Relaxed structures: ZrHf3O8

One point defect at a time was put into ZrHf3O8: O vacancy (site 1 of 4); O vacancy (site 4 of 4); Zr-on-Hf antisite (site 3 of 3). The perfect cell has 24 atoms. Its lattice was held, and the atoms relaxed.

ZrHf3O8 (Pmmm), relaxed in PBEsol (VASP):
{"group": "Pmmm", "cell": {"a": 3.209, "b": 6.815, "c": 6.822}, "sites": [["Hf", "1b", 0.5, 0, 0], ["Hf", "1c", 0, 0, 0.5], ["Hf", "1h", 0.5, 0.5, 0.5], ["O", "2o", 0.5, 0.3036, 0], ["O", "2p", 0.5, 0.1946, 0.5], ["O", "2q", 0, 0, 0.1948], ["O", "2r", 0, 0.5, 0.3069], ["Zr", "1e", 0, 0.5, 0]]}

ZrHf3O8 (Pmmm), relaxed in AM05 (SIESTA):
{"group": "Pmmm", "cell": {"a": 3.221, "b": 6.825, "c": 6.832}, "sites": [["Hf", "1b", 0.5, 0, 0], ["Hf", "1c", 0, 0, 0.5], ["Hf", "1h", 0.5, 0.5, 0.5], ["O", "2o", 0.5, 0.3042, 0], ["O", "2p", 0.5, 0.1943, 0.5], ["O", "2q", 0, 0, 0.1945], ["O", "2r", 0, 0.5, 0.307], ["Zr", "1e", 0, 0.5, 0]]}

A neutral O vacancy (site 1 of 4) in ZrHf3O8 (Pmmm), 24-atom cell, relaxed in PBEsol (VASP):
23
Lattice="6.4184 0 0 0 -6.8222 0 -3.2092 0 -6.8153" pbc="T T T"
O -0.007 -5.496 -6.786
O 3.216 -5.496 -6.786
O -0.007 -1.326 -6.786
O 3.216 -1.326 -6.786
Hf -1.605 0 -6.766
Hf 1.605 0 -6.801
O -1.605 -3.411 -5.514
O 1.605 -3.411 -5.508
O 1.605 0 -4.743
Hf -1.605 -3.411 -3.452
O 0.005 -4.736 -3.42
O 3.204 -4.736 -3.42
Hf 1.605 -3.411 -3.43
O 0.005 -2.086 -3.42
O 3.204 -2.086 -3.42
Zr 0.008 0 -3.398
Zr 3.201 0 -3.398
O 4.814 0 -2.075
O 1.605 0 -2.03
O 1.605 -3.411 -1.344
O 4.814 -3.411 -1.348
Hf -0.001 -3.411 -0.022
Hf 3.211 -3.411 -0.022

A neutral O vacancy (site 1 of 4) in ZrHf3O8 (Pmmm), 24-atom cell, relaxed in AM05 (SIESTA):
23
Lattice="6.4415 0 0 0 -6.8321 0 -3.2208 0 -6.8248" pbc="T T T"
O -0.007 -5.506 -6.791
O 3.228 -5.506 -6.791
O -0.007 -1.326 -6.791
O 3.228 -1.326 -6.791
Hf -1.61 0 -6.772
Hf 1.61 0 -6.807
O -1.61 -3.416 -5.527
O 1.61 -3.416 -5.52
O 1.61 0 -4.744
Hf -1.61 -3.416 -3.461
O 0.005 -4.742 -3.426
O 3.216 -4.742 -3.426
Hf 1.61 -3.416 -3.439
O 0.005 -2.09 -3.426
O 3.216 -2.09 -3.426
Zr 0.007 0 -3.402
Zr 3.214 0 -3.402
O 4.831 0 -2.079
O 1.61 0 -2.033
O 1.61 -3.416 -1.346
O 4.831 -3.416 -1.35
Hf -0.002 -3.416 -0.026
Hf 3.222 -3.416 -0.026

A neutral O vacancy (site 4 of 4) in ZrHf3O8 (Pmmm), 24-atom cell, relaxed in PBEsol (VASP):
{"group": "Cmm2", "cell": {"a": 6.418, "b": 13.631, "c": 6.822}, "sites": [["Hf", "2a", 0, 0, 0.5049], ["Hf", "2b", 0, 0.5, 0.5066], ["Hf", "4c", 0.25, 0.25, 0.4949], ["Hf", "4d", 0.2464, 0.5, 0.0046], ["O", "2a", 0, 0, 0.1929], ["O", "2b", 0, 0.5, 0.2002], ["O", "2b", 0, 0.5, 0.8079], ["O", "4e", 0, 0.2485, 0.3033], ["O", "4e", 0, 0.2509, 0.689], ["O", "8f", 0.2414, 0.3488, 0.0001], ["O", "8f", 0.2481, 0.0969, 0.5029], ["Zr", "4e", 0, 0.2418, 0.9935]]}

A neutral O vacancy (site 4 of 4) in ZrHf3O8 (Pmmm), 24-atom cell, relaxed in AM05 (SIESTA):
{"group": "Cmm2", "cell": {"a": 6.442, "b": 13.65, "c": 6.832}, "sites": [["Hf", "2a", 0, 0, 0.507], ["Hf", "2b", 0, 0.5, 0.5066], ["Hf", "4c", 0.25, 0.25, 0.4945], ["Hf", "4d", 0.2466, 0.5, 0.0045], ["O", "2a", 0, 0, 0.1926], ["O", "2b", 0, 0.5, 0.1999], ["O", "2b", 0, 0.5, 0.808], ["O", "4e", 0, 0.2487, 0.3032], ["O", "4e", 0, 0.2507, 0.6886], ["O", "8f", 0.2412, 0.3485, 0.9997], ["O", "8f", 0.2479, 0.0968, 0.5036], ["Zr", "4e", 0, 0.2412, 0.993]]}

A neutral Zr-on-Hf antisite (site 3 of 3) in ZrHf3O8 (Pmmm), 24-atom cell, relaxed in PBEsol (VASP):
{"group": "Cmmm", "cell": {"a": 6.418, "b": 13.631, "c": 6.822}, "sites": [["Hf", "2d", 0, 0, 0.5], ["Hf", "4f", 0.25, 0.25, 0.5], ["Hf", "4i", 0, 0.2499, 0], ["O", "4i", 0, 0.0983, 0], ["O", "4i", 0, 0.4018, 0], ["O", "4j", 0, 0.1526, 0.5], ["O", "4j", 0, 0.3465, 0.5], ["O", "8m", 0.25, 0.25, 0.1948], ["O", "8o", 0.2477, 0, 0.306], ["Zr", "2c", 0, 0.5, 0.5], ["Zr", "4g", 0.2497, 0, 0]]}

A neutral Zr-on-Hf antisite (site 3 of 3) in ZrHf3O8 (Pmmm), 24-atom cell, relaxed in AM05 (SIESTA):
{"group": "Cmmm", "cell": {"a": 6.442, "b": 13.65, "c": 6.832}, "sites": [["Hf", "2d", 0, 0, 0.5], ["Hf", "4f", 0.25, 0.25, 0.5], ["Hf", "4i", 0, 0.25, 0], ["O", "4i", 0, 0.098, 0], ["O", "4i", 0, 0.4021, 0], ["O", "4j", 0, 0.1528, 0.5], ["O", "4j", 0, 0.3464, 0.5], ["O", "8m", 0.25, 0.25, 0.1945], ["O", "8o", 0.248, 0, 0.3062], ["Zr", "2c", 0, 0.5, 0.5], ["Zr", "4g", 0.2497, 0, 0]]}
